FePt2Sb (I4/mmm)

FePt2Sb was built from FeRh2Sb (I4/mmm) by replacing Rh by Pt.

Method
Structure relaxed by PBEsol in a DFT program. Relaxed separately: the hybrid HSE06, the machine-learned potential SevenNet-l3i5 and r2SCAN.

Computing times, on virtual CPUs of a shared Intel Xeon server
Method | k-points | One run
PBEsol | 12×12×12 | 2.9 min on 1 CPU
r2SCAN | 12×12×12 | 3.1 min on 1 CPU
HSE06 | 10×10×10 | 1.9 min on 12 CPUs
SevenNet-l3i5 | n/a | under 1 s on 1 CPU
PBEsol+DMFT (w2dynamics) | 14×14×14 | not given
One run is the wall time to compute the 4-atom cell from scratch, at fixed geometry with those k-points, plus any analysis of its bands, orbitals and charges, which differs between methods. DMFT's k-points and times are for primitive cells, which can have fewer atoms, and one run covers its bands and all the iterations of its loop.

A machine-learned potential finds that this structure, once disturbed, distorts and gains at least 27 meV per atom. HSE06 tends to make a metal's bands too wide and its moments too large, so a GGA is often nearer to measurement. The density of states is a broadened average over interpolated bands, and can be 20% or more from the value at the Fermi level itself. Bulk FePt2Sb was computed with parallel spins. At its relaxed geometry under PBEsol, the lower of two antiparallel starts ends about 30 meV per magnetic atom higher, and no other order was tried.

Structure
data_FePt2Sb
_symmetry_space_group_name_H-M 'I4/mmm'
_symmetry_Int_Tables_number 139
_cell_length_a 3.913
_cell_length_b 3.913
_cell_length_c 8.156
_cell_angle_alpha 90
_cell_angle_beta 90
_cell_angle_gamma 90
loop_
_atom_site_label
_atom_site_fract_x
_atom_site_fract_y
_atom_site_fract_z
Fe1 0 0 0
Pt1 0 0.5 0.25
Sb1 0 0 0.5

Properties
Property | Method and value
Formation energy (eV/atom) | PBEsol gives −0.070, SevenNet-l3i5 gives −0.203, r2SCAN gives −0.094
Spin moment per atom (μB) | PBEsol gives 0.73, HSE06 gives 1.01, r2SCAN gives 0.76
Volume per atom (Å³) | PBEsol gives 15.61, SevenNet-l3i5 gives 16.09, r2SCAN gives 16.07
Bulk modulus (GPa) | PBEsol gives 180, SevenNet-l3i5 gives 167
Density of states at E_F (states/eV per atom) | PBEsol gives 0.82, HSE06 gives 0.46, r2SCAN gives 0.61
Shear modulus (GPa) | PBEsol gives 50, SevenNet-l3i5 gives 30

It has no band gap in PBEsol, and the states at the Fermi level are mainly Fe d and Pt d. It has none in HSE06 either. The hybrid HSE12s in a DFT program has no result, as it relaxes the crystal to another structure. Dynamical mean-field theory (PBEsol+DMFT in w2dynamics; U = 6.6 eV and J = 0.82 eV on Fe d; a static U of 2 eV on Sb p) describes the paramagnet at 600 K. Such results depend on U and J, and some true Mott insulators stay metals. The paramagnet is a bad metal, in which d electrons of Fe scatter too strongly to form quasiparticles, so it has no mass enhancement. It has unscreened d moments of up to 2.5 μB.

Stability
At 0 K, PBEsol finds no imaginary vibration at the zone centre.